Computed properties of Mg5Cd5Y2 (Pmmm)

Mg5Cd5Y2 was built from Mg5Y (Cmmm) by making a 1 + 1 superlattice of Mg and Cd (100) planes.

r2SCAN: meta-GGA DFT (VASP), gave the structure
HSE06: hybrid DFT (VASP), at the r2SCAN geometry
PBEsol: plane-wave DFT (VASP), relaxed for itself
PET-OMat-S: machine-learned potential, relaxed for itself

Computing times, on virtual CPUs of a shared Intel Xeon server
Method | k-points | One run
r2SCAN (VASP) | 7×7×3 | not given
r2SCAN (GPAW) | 7×7×3 | 3.7 min on 8 CPUs
PBEsol (VASP) | 7×7×3 | not given
r2SCAN+rVV10 (VASP) | 7×7×3 | not given
HSE06 (VASP) | 8×8×4 | not given
PET-OMat-S | n/a | under 1 s on 1 CPU
One run is the wall time to compute the 12-atom cell from scratch, at fixed geometry with those k-points, plus any analysis of its bands, orbitals and charges, which differs between methods. HSE06 (VASP) takes its exact exchange from every second k-point along each axis.

HSE06 tends to make a metal's bands too wide and its moments too large, so a GGA is often nearer to measurement. The density of states is a broadened average over interpolated bands, and can be 20% or more from the value at the Fermi level itself.

Property | Method and value
Formation energy (eV/atom) | r2SCAN gives −0.186, PBEsol gives −0.188, PET-OMat-S gives −0.177
Volume per atom (Å³) | r2SCAN gives 22.95, PBEsol gives 22.38, PET-OMat-S gives 23.50
Bulk modulus (GPa) | PET-OMat-S gives 42
Density of states within 0.4 eV of E_F (states/eV per atom) | r2SCAN gives 0.48, HSE06 gives 0.40, PBEsol gives 0.52

It has no band gap in r2SCAN, and the states at the Fermi level are mainly Y d and Cd p. It has none in HSE06 either.

At 0 K, PET-OMat-S finds a vibration that is very soft or unstable.

The crystal is orthorhombic (Pmmm). Its primitive cell in extended XYZ format, in Å:
12
Lattice="0 0 -4.3878 0 -4.743 0 -13.2345 0 0" pbc="T T T"
Cd -6.617 -2.372 0
Cd -4.284 0 0
Cd -8.95 0 0
Cd -2.165 -2.372 0
Cd -11.069 -2.372 0
Mg 0 -2.372 -2.194
Mg -10.872 0 -2.194
Mg -2.362 0 -2.194
Mg -8.852 -2.372 -2.194
Mg -4.383 -2.372 -2.194
Y 0 0 0
Y -6.617 0 -2.194